Ti2Nb2VN5 (P3m1)

Ti2Nb2VN5 was modelled from Ta2Nb2VN5 (P3m1; itself made from NbN by substitution) by replacing Ta by Ti.

We optimised the atoms and lattice with plane-wave r2SCAN in our DFT code, keeping the symmetry. For comparison we relaxed it with PBEsol (our DFT code).

Computing times, on virtual CPUs of a shared AMD EPYC server
Method | k-points | One run
r2SCAN (our DFT code) | 12×12×2 | 33 s on 1 CPU
PBEsol (our DFT code) | 12×12×2 | 29 s on 1 CPU
MS-PBEl (VASP) | 12×12×2 | not given
rSCAN (VASP) | 12×12×2 | not given
HSE06 (our DFT code) | 11×11×2 | 72 s on 4 CPUs
HISS (our DFT code) | 11×11×2 | 48 s on 4 CPUs
One run is the wall time to compute the 10-atom cell from scratch, at fixed geometry with those k-points, plus any analysis of its bands, orbitals and charges, which differs between methods.

The resistivity is only the part that phonons cause in a perfect, ordered crystal, by the Boltzmann equation with harmonic phonons and no thermal expansion. In tests, half of 74 compounds measured 1.1 to 2 times r2SCAN's value, or 1.2 to 2.1 times PBEsol's, in part from their defects. A quarter measured more, carbides often several times as much, and a few about a third less than was computed. The mean over directions is the inverse of the mean conductivity, and is near a polycrystal's value.

data_Ti2Nb2VN5
_symmetry_space_group_name_H-M 'P3m1'
_symmetry_Int_Tables_number 156
_cell_length_a 2.891
_cell_length_b 2.891
_cell_length_c 13.742
_cell_angle_alpha 90
_cell_angle_beta 90
_cell_angle_gamma 120
loop_
_atom_site_label
_atom_site_fract_x
_atom_site_fract_y
_atom_site_fract_z
N1 0 0 0.0003
N2 0 0 0.1981
N3 0 0 0.4061
N4 0 0 0.6044
N5 0 0 0.7912
V1 0.3333 0.6667 0.6967
Nb1 0.3333 0.6667 0.3021
Nb2 0.3333 0.6667 0.8967
Ti1 0.3333 0.6667 0.0995
Ti2 0.3333 0.6667 0.505

At 0 K, r2SCAN finds no imaginary vibration in a supercell of 500 atoms.

Property | Method and value
Formation energy (eV/atom) | r2SCAN gives −1.407, PBEsol gives −1.414
Volume per atom (Å³) | r2SCAN gives 9.94, PBEsol gives 9.76
Resistivity from phonons at 300 K (mean over directions), in μΩ cm | r2SCAN gives 67.3, PBEsol gives 36.1
Bulk modulus (GPa) | PBEsol gives 311

It has no band gap in r2SCAN. It has none in HSE06 or HISS either.